Relaxed structures: Li3Au

In Li3Au, every Au atom was replaced by Cu, Zn or Ga. Each began in the structure of Li3Au, and the atoms and the lattice relaxed within its symmetry.

Li3Au (Fm-3m), relaxed in r2SCAN (our DFT code):
{"group": "Fm-3m", "cell": {"a": 6.256}, "sites": [["Au", "4b", 0, 0, 0.5], ["Li", "4a", 0, 0, 0], ["Li", "8c", 0.25, 0.25, 0.25]]}

Li3Au (Fm-3m), relaxed in WC (GPAW):
{"group": "Fm-3m", "cell": {"a": 6.266}, "sites": [["Au", "4b", 0, 0, 0.5], ["Li", "4a", 0, 0, 0], ["Li", "8c", 0.25, 0.25, 0.25]]}

Li3Au (Fm-3m), relaxed in rMS-RPBEl (VASP):
{"group": "Fm-3m", "cell": {"a": 6.326}, "sites": [["Au", "4b", 0, 0, 0.5], ["Li", "4a", 0, 0, 0], ["Li", "8c", 0.25, 0.25, 0.25]]}

Li3Au (Fm-3m), relaxed in r2SCAN+D3(BJ)-ATM (our DFT code):
{"group": "Fm-3m", "cell": {"a": 6.193}, "sites": [["Au", "4b", 0, 0, 0.5], ["Li", "4a", 0, 0, 0], ["Li", "8c", 0.25, 0.25, 0.25]]}

Li3Cu (Fm-3m), relaxed in PBEsol (our DFT code):
{"group": "Fm-3m", "cell": {"a": 6.174}, "sites": [["Cu", "4b", 0, 0, 0.5], ["Li", "4a", 0, 0, 0], ["Li", "8c", 0.25, 0.25, 0.25]]}

Li3Cu (Fm-3m), relaxed in WC (GPAW):
{"group": "Fm-3m", "cell": {"a": 6.214}, "sites": [["Cu", "4b", 0, 0, 0.5], ["Li", "4a", 0, 0, 0], ["Li", "8c", 0.25, 0.25, 0.25]]}

Li3Cu (Fm-3m), relaxed in rMS-RPBEl (VASP):
{"group": "Fm-3m", "cell": {"a": 6.314}, "sites": [["Cu", "4b", 0, 0, 0.5], ["Li", "4a", 0, 0, 0], ["Li", "8c", 0.25, 0.25, 0.25]]}

Li3Cu (Fm-3m), relaxed in r2SCAN+D3(BJ)-ATM (our DFT code):
{"group": "Fm-3m", "cell": {"a": 6.157}, "sites": [["Cu", "4b", 0, 0, 0.5], ["Li", "4a", 0, 0, 0], ["Li", "8c", 0.25, 0.25, 0.25]]}

Li3Zn (Fm-3m), relaxed in r2SCAN (our DFT code):
{"group": "Fm-3m", "cell": {"a": 6.394}, "sites": [["Li", "4a", 0, 0, 0], ["Li", "8c", 0.25, 0.25, 0.25], ["Zn", "4b", 0, 0, 0.5]]}

Li3Zn (Fm-3m), relaxed in WC (GPAW):
{"group": "Fm-3m", "cell": {"a": 6.38}, "sites": [["Li", "4a", 0, 0, 0], ["Li", "8c", 0.25, 0.25, 0.25], ["Zn", "4b", 0, 0, 0.5]]}

Li3Zn (Fm-3m), relaxed in rMS-RPBEl (VASP):
{"group": "Fm-3m", "cell": {"a": 6.486}, "sites": [["Li", "4a", 0, 0, 0], ["Li", "8c", 0.25, 0.25, 0.25], ["Zn", "4b", 0, 0, 0.5]]}

Li3Zn (Fm-3m), relaxed in r2SCAN+D3(BJ)-ATM (our DFT code):
{"group": "Fm-3m", "cell": {"a": 6.322}, "sites": [["Li", "4a", 0, 0, 0], ["Li", "8c", 0.25, 0.25, 0.25], ["Zn", "4b", 0, 0, 0.5]]}

Li3Ga (Fm-3m), relaxed in r2SCAN (our DFT code):
{"group": "Fm-3m", "cell": {"a": 6.339}, "sites": [["Ga", "4b", 0, 0, 0.5], ["Li", "4a", 0, 0, 0], ["Li", "8c", 0.25, 0.25, 0.25]]}

Li3Ga (Fm-3m), relaxed in WC (GPAW):
{"group": "Fm-3m", "cell": {"a": 6.351}, "sites": [["Ga", "4b", 0, 0, 0.5], ["Li", "4a", 0, 0, 0], ["Li", "8c", 0.25, 0.25, 0.25]]}

Li3Ga (Fm-3m), relaxed in rMS-RPBEl (VASP):
{"group": "Fm-3m", "cell": {"a": 6.424}, "sites": [["Ga", "4b", 0, 0, 0.5], ["Li", "4a", 0, 0, 0], ["Li", "8c", 0.25, 0.25, 0.25]]}

Li3Ga (Fm-3m), relaxed in r2SCAN+D3(BJ)-ATM (our DFT code):
{"group": "Fm-3m", "cell": {"a": 6.274}, "sites": [["Ga", "4b", 0, 0, 0.5], ["Li", "4a", 0, 0, 0], ["Li", "8c", 0.25, 0.25, 0.25]]}

Li3Ga (Fm-3m), held on the lattice of Li3Au, relaxed in r2SCAN (our DFT code):
{"group": "Fm-3m", "cell": {"a": 6.256}, "sites": [["Ga", "4b", 0, 0, 0.5], ["Li", "4a", 0, 0, 0], ["Li", "8c", 0.25, 0.25, 0.25]]}

Li3Ga (Fm-3m), held on the lattice of Li3Au, relaxed in PBEsol (our DFT code):
{"group": "Fm-3m", "cell": {"a": 6.219}, "sites": [["Ga", "4b", 0, 0, 0.5], ["Li", "4a", 0, 0, 0], ["Li", "8c", 0.25, 0.25, 0.25]]}

Li3Ga (Fm-3m), held on the lattice of Li3Au, relaxed in WC (GPAW):
{"group": "Fm-3m", "cell": {"a": 6.266}, "sites": [["Ga", "4b", 0, 0, 0.5], ["Li", "4a", 0, 0, 0], ["Li", "8c", 0.25, 0.25, 0.25]]}

Li3Ga (Fm-3m), held on the lattice of Li3Au, relaxed in rMS-RPBEl (VASP):
{"group": "Fm-3m", "cell": {"a": 6.326}, "sites": [["Ga", "4b", 0, 0, 0.5], ["Li", "4a", 0, 0, 0], ["Li", "8c", 0.25, 0.25, 0.25]]}

Li3Ga (Fm-3m), held on the lattice of Li3Au, relaxed in r2SCAN+D3(BJ)-ATM (our DFT code):
{"group": "Fm-3m", "cell": {"a": 6.193}, "sites": [["Ga", "4b", 0, 0, 0.5], ["Li", "4a", 0, 0, 0], ["Li", "8c", 0.25, 0.25, 0.25]]}
